Computed properties of CdSiTe2 (P-6m2)

This crystal was modelled from CdSiS2 (P-6m2; itself made from InSe by substitution) by replacing S by Te.

Method
The geometry is from rev-vdW-DF2 (VASP, 520 eV cutoff) under symmetry constraints.

Computing times, on virtual CPUs of a shared server
Method | k-points | One run
rev-vdW-DF2 (VASP) | 11×11×3 | not given
rSCAN (GPAW) | 11×11×3 | 2.8 min on 8 CPUs
One run is the wall time to compute the 8-atom cell from scratch, at fixed geometry with those k-points, plus any analysis of its bands, orbitals and charges, which differs between methods.

The density of states is a broadened average over interpolated bands, and can be 20% or more from the value at the Fermi level itself. The orbitals' densities at the program's own Fermi level add up to more than the rev-vdW-DF2 density of states. Two such values in three are over 10% too low, and some by half.

Structure
Hexagonal, P-6m2 (No. 187), with a = 4.791 Å, c = 13.109 Å
Si 2g (0, 0, 0.3904)
Te 2i (2/3, 1/3, 0.3800), 2g (0, 0, 0.1874)
Cd 2i (2/3, 1/3, 0.1043)

Stability
In rev-vdW-DF2 it is unstable against its elements.

Properties
Formation energy (eV/atom): rev-vdW-DF2 gives 0.151
Volume per atom (Å³): rev-vdW-DF2 gives 32.58
Density of states at E_F (states/eV per atom): rev-vdW-DF2 gives 0.21

It has no band gap in rev-vdW-DF2, and the states at the Fermi level are mainly Te p and Si p.